Computed properties of Zr3N2 (R3m)

The starting structure is that of Hf3N2 (R3m), with Hf replaced by Zr.

VASP relaxed the cell in PBE, with PBE PAW potentials (N, Zr_sv), a 520 eV cutoff, Gaussian smearing of 0.1 eV. A copy was also relaxed with the machine-learned potential PET-OMat-S, r2SCAN+rVV10 (VASP) and PBEsol (Quantum ESPRESSO).

Computing times, on virtual CPUs of a shared server
Method | k-points | One run
PBE (VASP) | 13×13×13 | not given
PBEsol (Quantum ESPRESSO) | 13×13×13 | 63 s on 8 CPUs
r2SCAN+rVV10 (VASP) | 13×13×13 | not given
PET-OMat-S | n/a | under 1 s on 1 CPU
One run is the wall time to compute the 5-atom cell from scratch, at fixed geometry with those k-points, plus any analysis of its bands, orbitals and charges, which differs between methods.

The density of states is a broadened average over interpolated bands, and can be 20% or more from the value at the Fermi level itself.

The crystal is trigonal, R3m (No. 160, hexagonal axes), with a = 3.243 Å, c = 24.096 Å. Its sites are N 3a (0, 0, 0.3872), 3a (0, 0, 0.5028); Zr 3a (0, 0, 0.0007), 3a (0, 0, 0.7770), 3a (0, 0, 0.2213).

Property | Method and value
Formation energy (eV/atom) | PBE gives −1.371, PET-OMat-S gives −1.426, PBEsol gives −1.535
Volume per atom (Å³) | PBE gives 14.63, PET-OMat-S gives 14.68, r2SCAN+rVV10 gives 14.51, PBEsol gives 14.19
Bulk modulus (GPa) | PET-OMat-S gives 165
Density of states at E_F (states/eV per atom) | PBE gives 0.75, r2SCAN+rVV10 gives 0.69, PBEsol gives 0.72

It has no band gap in PBE, and the states at the Fermi level are mainly Zr d.

At 0 K, PET-OMat-S finds no imaginary vibration in a supercell of 80 atoms.